Relaxed structures: Mg2BN2Br

The outermost plane of B on both faces of a (010) film of Mg2BN2Br was replaced by Al, P or Ga. The film has 36 atoms in its cell. They relaxed, at the in-plane lattice that an earlier step gave it.

A (010) film of Mg2BN2Br, about 10 Å thick, relaxed in PBEsol:
36
Lattice="6.4555 -0.0008 0 -3.0385 8.6251 0 0 0 21.3455" pbc="T T F"
Br 1.614 0 6.37
N -0.003 2.978 6.722
B 0.095 4.312 6.692
N 0.192 5.647 6.722
Mg 4.72 2.211 7.03
Mg 1.925 6.413 7.03
Mg 1.359 2.094 7.915
Mg -1.169 6.53 7.915
N 3.251 2.973 8.139
B 3.322 4.312 8.143
N 3.393 5.651 8.139
Br 4.842 -0.001 8.257
Br 0.095 4.312 9.822
B 1.614 0 9.928
N 1.5 1.336 9.916
N -1.31 7.288 9.916
Mg 3.388 2.169 10.095
Mg 3.257 6.455 10.095
Mg 0.16 2.169 11.251
Mg 0.029 6.455 11.251
B 4.842 -0.001 11.417
N 4.727 1.336 11.429
N 1.917 7.288 11.429
Br 3.322 4.312 11.523
Br 1.614 0 13.089
N 0.024 2.973 13.207
B 0.095 4.312 13.203
N 0.166 5.651 13.207
Mg 4.586 2.094 13.43
Mg 2.058 6.53 13.43
Mg 1.492 2.211 14.316
Mg -1.303 6.413 14.316
N 3.225 2.978 14.624
N 3.42 5.646 14.624
B 3.322 4.312 14.653
Br 4.842 -0.001 14.976

A (010) film of Mg2BN2Br, about 10 Å thick, relaxed in r2SCAN:
36
Lattice="6.4555 -0.0008 0 -3.0385 8.6251 0 0 0 21.3455" pbc="T T F"
Br 1.614 0 6.339
N 0.002 2.985 6.729
B 0.095 4.312 6.69
N 0.187 5.64 6.729
Mg 4.724 2.221 7.015
Mg 1.921 6.402 7.015
Mg 1.372 2.092 7.903
Mg -1.183 6.532 7.903
N 3.259 2.978 8.13
B 3.322 4.312 8.129
N 3.386 5.645 8.13
Br 4.842 -0.001 8.213
Br 0.095 4.312 9.843
B 1.614 0 9.925
N 1.508 1.331 9.913
N -1.319 7.294 9.913
Mg 3.395 2.166 10.091
Mg 3.25 6.458 10.091
Mg 0.167 2.166 11.255
Mg 0.022 6.459 11.255
B 4.842 -0.001 11.421
N 4.736 1.33 11.433
N 1.909 7.293 11.433
Br 3.322 4.312 11.502
Br 1.614 0 13.133
N 0.031 2.979 13.216
B 0.095 4.312 13.217
N 0.158 5.646 13.216
Mg 4.6 2.092 13.442
Mg 2.045 6.532 13.442
Mg 1.496 2.222 14.33
Mg -1.307 6.403 14.33
N 3.23 2.984 14.617
N 3.415 5.64 14.617
B 3.322 4.312 14.656
Br 4.842 -0.001 15.007

A (010) film of Mg2BN2Br, about 10 Å thick, with Al for the outermost B, relaxed in PBEsol:
36
Lattice="6.4555 -0.0008 0 -3.0385 8.6251 0 0 0 21.5979" pbc="T T F"
Br 1.614 0 6.476
Al 0.095 4.312 6.586
N -0.204 2.628 6.723
N 0.393 5.996 6.723
Mg 4.461 2.056 7.104
Mg 2.184 6.567 7.104
Mg 1.178 2.004 8.066
Mg -0.989 6.621 8.066
N 3.086 2.987 8.238
B 3.322 4.312 8.23
N 3.559 5.637 8.238
Br 4.842 -0.001 8.514
Br 0.095 4.312 9.888
B 1.614 0 10.095
N 1.419 1.327 10.07
N -1.23 7.298 10.07
Mg 3.299 2.182 10.202
Mg 3.346 6.442 10.202
Mg 0.071 2.182 11.396
Mg 0.118 6.442 11.396
B 4.842 -0.001 11.503
N 4.647 1.327 11.528
N 1.998 7.297 11.528
Br 3.322 4.312 11.71
Br 1.614 0 13.084
N -0.142 2.987 13.36
B 0.095 4.312 13.368
N 0.331 5.637 13.36
Mg 4.406 2.003 13.532
Mg 2.239 6.62 13.532
Mg 1.233 2.057 14.494
Mg -1.044 6.568 14.494
N 3.024 2.628 14.875
N 3.621 5.996 14.875
Al 3.322 4.312 15.012
Br 4.842 -0.001 15.122

A (010) film of Mg2BN2Br, about 10 Å thick, with Al for the outermost B, relaxed in r2SCAN:
36
Lattice="6.4555 -0.0008 0 -3.0385 8.6251 0 0 0 21.5979" pbc="T T F"
Br 1.614 0 6.456
Al 0.095 4.312 6.516
N -0.204 2.648 6.724
N 0.393 5.977 6.724
Mg 4.471 2.065 7.096
Mg 2.174 6.559 7.096
Mg 1.192 2.018 8.05
Mg -1.002 6.607 8.05
N 3.1 2.991 8.233
B 3.322 4.312 8.224
N 3.545 5.633 8.233
Br 4.842 -0.001 8.481
Br 0.095 4.312 9.909
B 1.614 0 10.08
N 1.425 1.322 10.059
N -1.236 7.303 10.059
Mg 3.304 2.175 10.201
Mg 3.34 6.449 10.201
Mg 0.077 2.176 11.397
Mg 0.113 6.449 11.397
B 4.842 -0.001 11.518
N 4.653 1.321 11.539
N 1.992 7.303 11.539
Br 3.322 4.312 11.689
Br 1.614 0 13.117
N -0.128 2.991 13.364
B 0.095 4.312 13.374
N 0.317 5.633 13.364
Mg 4.419 2.017 13.548
Mg 2.225 6.607 13.548
Mg 1.243 2.065 14.502
Mg -1.054 6.559 14.502
N 3.024 2.647 14.874
N 3.621 5.977 14.874
Br 4.842 -0.001 15.142
Al 3.322 4.312 15.082

A (010) film of Mg2BN2Br, about 10 Å thick, with P for the outermost B, relaxed in PBEsol:
36
Lattice="6.4555 -0.0008 0 -3.0385 8.6251 0 0 0 21.5979" pbc="T T F"
P 0.095 4.312 5.985
Br 1.614 0 6.588
N -0.161 2.968 6.816
N 0.35 5.657 6.816
Mg 4.568 2.148 7.106
Mg 2.077 6.475 7.106
Mg 1.224 2.169 8.099
Mg -1.034 6.456 8.099
N 3.163 2.979 8.257
B 3.322 4.312 8.257
N 3.482 5.644 8.257
Br 4.842 -0.001 8.41
Br 0.095 4.312 9.915
B 1.614 0 10.065
N 1.447 1.332 10.059
N -1.258 7.293 10.059
Mg 3.337 2.166 10.205
Mg 3.307 6.457 10.205
Mg 0.11 2.167 11.392
Mg 0.08 6.458 11.392
B 4.842 -0.001 11.533
N 4.675 1.332 11.538
N 1.97 7.292 11.538
Br 3.322 4.312 11.682
Br 1.614 0 13.188
N -0.065 2.98 13.341
B 0.095 4.312 13.341
N 0.254 5.645 13.341
Mg 4.451 2.168 13.499
Mg 2.193 6.455 13.499
Mg 1.34 2.149 14.492
Mg -1.151 6.476 14.492
N 3.067 2.967 14.782
N 3.578 5.656 14.782
Br 4.842 -0.001 15.01
P 3.322 4.312 15.613

A (010) film of Mg2BN2Br, about 10 Å thick, with P for the outermost B, relaxed in r2SCAN:
36
Lattice="6.4555 -0.0008 0 -3.0385 8.6251 0 0 0 21.5979" pbc="T T F"
P 0.095 4.312 5.993
Br 1.614 0 6.552
N -0.149 2.974 6.821
N 0.338 5.651 6.821
Mg 4.579 2.163 7.095
Mg 2.066 6.461 7.095
Mg 1.242 2.163 8.085
Mg -1.053 6.462 8.085
B 3.322 4.312 8.247
N 3.175 2.984 8.251
N 3.47 5.64 8.251
Br 4.842 -0.001 8.366
Br 0.095 4.312 9.932
B 1.614 0 10.062
N 1.457 1.327 10.056
N -1.267 7.298 10.056
Mg 3.345 2.163 10.203
Mg 3.3 6.46 10.203
Mg 0.117 2.164 11.394
Mg 0.072 6.461 11.394
B 4.842 -0.001 11.536
N 4.684 1.326 11.542
N 1.96 7.297 11.542
Br 3.322 4.312 11.665
Br 1.614 0 13.232
N -0.053 2.985 13.347
N 0.242 5.64 13.347
B 0.095 4.312 13.351
Mg 4.47 2.163 13.513
Mg 2.175 6.461 13.513
Mg 1.351 2.164 14.503
Mg -1.162 6.461 14.503
N 3.079 2.973 14.777
N 3.566 5.651 14.777
Br 4.842 -0.001 15.046
P 3.322 4.312 15.605

A (010) film of Mg2BN2Br, about 10 Å thick, with Ga for the outermost B, relaxed in PBEsol:
36
Lattice="6.4555 -0.0008 0 -3.0385 8.6251 0 0 0 21.5979" pbc="T T F"
Br 1.614 0 6.494
Ga 0.095 4.312 6.55
N -0.186 2.608 6.69
N 0.375 6.017 6.69
Mg 4.463 2.063 7.089
Mg 2.181 6.56 7.089
Mg 1.195 2.022 8.068
Mg -1.006 6.602 8.068
N 3.103 2.985 8.242
B 3.322 4.312 8.235
N 3.542 5.639 8.242
Br 4.842 -0.001 8.493
Br 0.095 4.312 9.896
B 1.614 0 10.091
N 1.429 1.329 10.069
N -1.24 7.296 10.069
Mg 3.311 2.179 10.202
Mg 3.333 6.444 10.202
Mg 0.084 2.18 11.396
Mg 0.106 6.445 11.396
B 4.842 -0.001 11.506
N 4.657 1.328 11.529
N 1.988 7.296 11.529
Br 3.322 4.312 11.702
Br 1.614 0 13.105
N -0.125 2.986 13.356
B 0.095 4.312 13.363
N 0.314 5.639 13.356
Mg 4.423 2.022 13.53
Mg 2.222 6.602 13.53
Mg 1.236 2.064 14.509
Mg -1.046 6.561 14.509
N 3.042 2.607 14.908
N 3.603 6.017 14.908
Ga 3.322 4.312 15.048
Br 4.842 -0.001 15.104

A (010) film of Mg2BN2Br, about 10 Å thick, with Ga for the outermost B, relaxed in r2SCAN:
36
Lattice="6.4555 -0.0008 0 -3.0385 8.6251 0 0 0 21.5979" pbc="T T F"
Br 1.614 0 6.469
Ga 0.095 4.312 6.522
N -0.19 2.619 6.7
N 0.379 6.006 6.7
Mg 4.465 2.07 7.077
Mg 2.18 6.554 7.077
Mg 1.208 2.026 8.055
Mg -1.018 6.599 8.055
N 3.111 2.99 8.236
B 3.322 4.312 8.226
N 3.533 5.634 8.236
Br 4.842 -0.001 8.461
Br 0.095 4.312 9.913
B 1.614 0 10.082
N 1.436 1.323 10.062
N -1.247 7.302 10.062
Mg 3.317 2.174 10.2
Mg 3.328 6.45 10.2
Mg 0.089 2.175 11.398
Mg 0.1 6.45 11.398
B 4.842 -0.001 11.516
N 4.664 1.323 11.536
N 1.981 7.301 11.536
Br 3.322 4.312 11.685
Br 1.614 0 13.137
N -0.116 2.99 13.362
B 0.095 4.312 13.372
N 0.306 5.634 13.362
Mg 4.435 2.025 13.543
Mg 2.209 6.599 13.543
Mg 1.237 2.07 14.521
Mg -1.048 6.555 14.521
N 3.038 2.618 14.898
N 3.607 6.005 14.898
Br 4.842 -0.001 15.129
Ga 3.322 4.312 15.075
